Orthorhombic TaW2Si6 from first principles

This crystal was modelled from TaSi2 (P6222) by replacing 66.7% of the Ta by Nb in an ordered pattern, then replacing Nb by W.

Method
We optimised the atoms and lattice with plane-wave PBE in GPAW, keeping the symmetry. For comparison we relaxed it with the machine-learned potential PET-OMat-S.

Computing times, on virtual CPUs of a shared server
Method | k-points | One run
PBE (GPAW) | 8×8×5 | 3.2 min on 2 CPUs
r2SCAN+rVV10 (VASP) | 8×8×5 | not given
PET-OMat-S | n/a | under 1 s on 1 CPU
One run is the wall time to compute the 9-atom cell from scratch, at fixed geometry with those k-points, plus any analysis of its bands, orbitals and charges, which differs between methods.

The density of states is a broadened average over interpolated bands, and can be 20% or more from the value at the Fermi level itself.

Structure
The crystal is orthorhombic (C222). Its primitive cell in POSCAR format:
TaW2Si6
1.0
4.6896 -0.0145 0
-2.3574 4.0831 0
0 0 6.5831
Si Ta W
6 1 2
Direct
0.8373 0.6764 0.5011
0.1627 0.8392 0.8323
0.6754 0.8377 0.1667
0.1627 0.3236 0.5011
0.8373 0.1608 0.8323
0.3246 0.1623 0.1667
0 0.5 0.1667
0.5 0.5 0.8316
0.5 0 0.5017

Properties
Property | Method and value
Formation energy (eV/atom) | PBE gives −0.332, PET-OMat-S gives −0.328
Volume per atom (Å³) | PBE gives 13.98, PET-OMat-S gives 13.97
Bulk modulus (GPa) | PET-OMat-S gives 203
Density of states at E_F (states/eV per atom) | PBE gives 0.26

It has no band gap in PBE, and the states at the Fermi level are mainly W d and Ta d.

Stability
At 0 K, PET-OMat-S finds no imaginary vibration in a supercell of 72 atoms.